Tetragonal Sr3CaMn2O8 from first principles

The starting structure is Materials Project mp-1218411.

Method
VASP relaxed the atoms and the lattice in PBE+U, with PBE PAW potentials (O, Ca_pv, Mn_pv, Sr_sv), a 520 eV cutoff, Gaussian smearing of 0.05 eV, U = 3.9 eV on Mn d and 4×4×2 k-points along the computed cell's own vectors. r2SCAN was run once at that geometry, with no U, from the same starting spins. The spins are collinear and spin–orbit coupling is left out, so no moment has an orbital part. An atom's moment is the part within a sphere round it, so the atoms' moments needn't add up to the cell's. In a test, such moments on V to Ni lay typically 0.2 to 0.4 μB from measured ordered moments. In a test, a search of spin orders like the one below ended with antiparallel spins for three in four known antiferromagnets, and with parallel ones for seven in eight ferromagnets.

Computing times, on virtual CPUs of a shared server
Method | k-points | Work | Runs | Total CPU time
PBE+U (VASP) | 4×4×2 | 1 cell of 28 atoms, relaxed | 8 | 5.3 h
r2SCAN (VASP) | 4×4×2 | 1 cell of 28 atoms, fixed geometry | 1 | 91 min
A total includes any relaxation, mostly from another method's geometry, and further runs for band edges, spin states, other properties or references, whose cells and meshes can differ.

The PBE+U formation energy is against the pure elements, each relaxed by the same method but with no U on Mn. It includes the fitted corrections of Wang et al. (2021) that the Materials Project uses: −0.687 eV for each O and −1.668 eV for each Mn. In a test on known compounds, such values lay typically 0.05 eV per atom from measured enthalpies, and over 0.18 in one case of ten. It doesn't show whether the crystal is stable against other compounds.

Structure
The crystal is tetragonal (P4mm). Its 28-atom cell in POSCAR format:
Sr3CaMn2O8
1.0
-3.8146 -3.8146 0
-3.8146 3.8146 0
0 0 -12.4503
O Ca Mn Sr
16 2 4 6
Direct
0 0 0.3358
0.5 0 0.846
0.5 0 0.1587
0 0 0.6553
0.75 0.75 0.0075
0.75 0.25 0.0075
0.75 0.25 0.4971
0.75 0.75 0.4971
0.5 0.5 0.3358
0 0.5 0.846
0 0.5 0.1587
0.5 0.5 0.6553
0.25 0.25 0.0075
0.25 0.75 0.0075
0.25 0.75 0.4971
0.25 0.25 0.4971
0 0 0.1432
0.5 0.5 0.1432
0.5 0 0.005
0 0 0.4961
0 0.5 0.005
0.5 0.5 0.4961
0.5 0 0.6434
0.5 0 0.3512
0 0 0.8577
0 0.5 0.6434
0 0.5 0.3512
0.5 0.5 0.8577

Spin moments in μB, in the same order of atoms:
PBE+U: −0.04 −0.02 −0.04 −0.05 0.00 0.00 0.00 0.00 0.04 0.02 0.04 0.05 0.00 0.00 0.00 0.00 −0.01 0.01 2.99 3.01 −2.99 −3.01 0.00 0.00 0.00 0.00 0.00 0.00
r2SCAN: −0.01 0.00 −0.01 −0.01 0.00 0.00 0.00 0.00 0.01 0.00 0.01 0.01 0.00 0.00 0.00 0.00 0.00 0.00 2.77 2.77 −2.77 −2.77 0.00 0.00 0.00 0.00 0.00 0.00

Results
Net spin moment of the 28-atom cell: PBE+U gives 0.00 μB, r2SCAN gives 0.00 μB
Formation energy: PBE+U gives −2.711 eV/atom
Volume: PBE+U gives 12.94 Å³ per atom

In PBE+U the state given has antiparallel spins that cancel, and a gap at the computed k-points. Its spins started with sizes of 5 μB on Mn. The cell was doubled to hold this order. The crystal was first relaxed from a start with parallel spins, and two other patterns of signs were then tried at that geometry. The lower lay 38 meV per atom of Mn below the first state, so it was relaxed in its turn and is the one given. The first had parallel spins, with a net moment of 12.24 μB for this cell. An order that wasn't tried may lie lower. The relaxation kept the symmetry of the atoms and their starting spins. Any distortions of under 0.02 Å were then averaged out.